Relaxed structures: Cu2SnS3

Films of Cu2SnS3 with (010) faces were cut to different thicknesses. Each has the bulk's composition, and bare surfaces. The in-plane lattice was held at the bulk's, and all atoms relaxed.

Cu2SnS3 (Cc), relaxed in LDA:
{"group": "Cc", "cell": {"a": 6.527, "b": 11.295, "c": 6.547, "beta": 109.69}, "sites": [["Cu", "4a", 0.012, 0.2519, 0.5129], ["Cu", "4a", 0.0209, 0.4186, 0.0124], ["S", "4a", 0.1101, 0.4155, 0.3752], ["S", "4a", 0.1483, 0.2639, 0.8755], ["S", "4a", 0.1547, 0.0934, 0.3997], ["Sn", "4a", 0.0012, 0.0931, 0.9952]]}

The (010) surface of Cu2SnS3 (Cc), 5.6 Å film, relaxed in LDA:
12
Lattice="6.547 0 0 -2.199 6.1449 0 0 0 16.8087" pbc="T T F"
S 0.04 2.351 6.36
S 2.058 5.207 6.366
Sn 6.253 0.12 7.094
Cu 1.965 3.131 7.054
S 3.479 2.059 8.289
Cu -0.886 2.818 8.4
Cu 1.288 5.891 8.409
S -0.894 5.131 8.52
Sn 1.88 3.192 9.715
Cu 6.338 0.059 9.754
S -0.116 2.135 10.443
S 2.214 5.423 10.448

The (010) surface of Cu2SnS3 (Cc), 11.3 Å film, relaxed in LDA:
24
Lattice="6.547 0 0 -2.199 6.1449 0 0 0 22.4564" pbc="T T F"
S 0.006 2.351 6.402
S 2.004 5.217 6.382
Sn 6.199 0.118 7.103
Cu 1.893 3.172 7.081
S 3.392 2.108 8.277
Cu 5.484 2.937 8.292
Cu 1.169 5.987 8.324
S -0.957 5.189 8.525
S -0.024 2.106 10.16
Sn 2.286 3.049 10.195
Cu 4.355 5.977 10.242
S 2.159 5.449 10.293
S -1.114 5.449 12.163
Cu 1.081 5.977 12.215
S 3.249 2.106 12.296
Sn -0.988 3.049 12.261
S 2.317 5.189 13.932
Cu -2.105 5.987 14.132
S 0.119 2.108 14.179
Cu 2.21 2.937 14.165
Sn 2.925 0.118 15.353
Cu 5.167 3.172 15.375
S 3.279 2.351 16.055
S -1.269 5.217 16.075

The (010) surface of Cu2SnS3 (Cc), 16.9 Å film, relaxed in LDA:
36
Lattice="6.547 0 0 -2.199 6.1449 0 0 0 28.104" pbc="T T F"
S -0.026 2.354 6.421
S 1.994 5.204 6.365
Sn 6.177 0.115 7.106
Cu 1.874 3.164 7.081
S 3.382 2.118 8.277
Cu 5.472 2.963 8.316
Cu 1.173 6.004 8.302
S -0.956 5.207 8.523
S -0.055 2.117 10.185
Sn 2.261 3.047 10.197
Cu 4.352 5.989 10.237
S 2.158 5.45 10.272
Cu 1.06 6.004 12.143
S -1.119 5.457 12.158
S 3.203 2.105 12.31
Sn -1.036 3.055 12.282
S 2.242 5.223 13.893
Cu 4.319 6.061 14.007
Cu 2.145 2.989 14.097
S 0.068 2.151 14.211
S -1.17 5.177 15.794
Sn 1.138 6.127 15.822
S 3.254 2.384 15.946
Cu 5.433 2.931 15.961
S -0.016 2.378 17.832
Cu 2.178 2.917 17.867
S 2.119 5.189 17.919
Sn -2.112 6.119 17.907
S 3.417 2.135 19.581
Cu -1.001 2.932 19.802
S -0.991 5.191 19.827
Cu 1.099 6.036 19.788
Cu 6.247 0.092 21.023
Sn 1.804 3.188 20.998
S -0.18 2.131 21.739
S 2.149 5.427 21.683
